Relaxed structures: AlBP2

In AlBP2, every Al atom was replaced by Sc, Ga or In. Each began in the structure of AlBP2, and the atoms and the lattice relaxed within its symmetry.

ScBP2 (P-3m1), unstable to distortion according to a learned potential, relaxed in r2SCAN+rVV10:
{"group": "P-3m1", "cell": {"a": 3.288, "c": 12.84}, "sites": [["B", "2d", "1/3", "2/3", 0.2613], ["P", "1a", 0, 0, 0], ["P", "1b", 0, 0, 0.5], ["P", "2c", 0, 0, 0.3088], ["Sc", "2d", "1/3", "2/3", 0.8705]]}

ScBP2 (P-3m1), unstable to distortion according to a learned potential, relaxed in rVV10:
{"group": "P-3m1", "cell": {"a": 3.312, "c": 13.019}, "sites": [["B", "2d", "1/3", "2/3", 0.2598], ["P", "1a", 0, 0, 0], ["P", "1b", 0, 0, 0.5], ["P", "2c", 0, 0, 0.3075], ["Sc", "2d", "1/3", "2/3", 0.8712]]}

GaBP2 (P-3m1), unstable to distortion according to a learned potential, relaxed in rVV10 (doubtful: it relaxed to a cell whose proportions differ from the given one's by over 8%):
{"group": "P-3m1", "cell": {"a": 3.229, "c": 14.049}, "sites": [["B", "2d", "1/3", "2/3", 0.2878], ["Ga", "2d", "1/3", "2/3", 0.8713], ["P", "1a", 0, 0, 0], ["P", "1b", 0, 0, 0.5], ["P", "2c", 0, 0, 0.3231]]}

InBP2 (P-3m1), unstable to distortion according to a learned potential, relaxed in r2SCAN+rVV10:
{"group": "P-3m1", "cell": {"a": 3.162, "c": 15.62}, "sites": [["B", "2d", "1/3", "2/3", 0.3138], ["In", "2d", "1/3", "2/3", 0.8503], ["P", "1a", 0, 0, 0], ["P", "1b", 0, 0, 0.5], ["P", "2c", 0, 0, 0.3428]]}

InBP2 (P-3m1), unstable to distortion according to a learned potential, relaxed in rVV10:
{"group": "P-3m1", "cell": {"a": 3.21, "c": 16.353}, "sites": [["B", "2d", "1/3", "2/3", 0.3229], ["In", "2d", "1/3", "2/3", 0.8521], ["P", "1a", 0, 0, 0], ["P", "1b", 0, 0, 0.5], ["P", "2c", 0, 0, 0.3452]]}

GaBP2 (P-3m1), held on the lattice of AlBP2, relaxed in r2SCAN+rVV10:
{"group": "P-3m1", "cell": {"a": 3.194, "c": 12.496}, "sites": [["B", "2d", "1/3", "2/3", 0.2659], ["Ga", "2d", "1/3", "2/3", 0.8744], ["P", "1a", 0, 0, 0], ["P", "1b", 0, 0, 0.5], ["P", "2c", 0, 0, 0.3162]]}

GaBP2 (P-3m1), held on the lattice of AlBP2, relaxed in rVV10:
{"group": "P-3m1", "cell": {"a": 3.213, "c": 12.81}, "sites": [["B", "2d", "1/3", "2/3", 0.2704], ["Ga", "2d", "1/3", "2/3", 0.874], ["P", "1a", 0, 0, 0], ["P", "1b", 0, 0, 0.5], ["P", "2c", 0, 0, 0.3168]]}
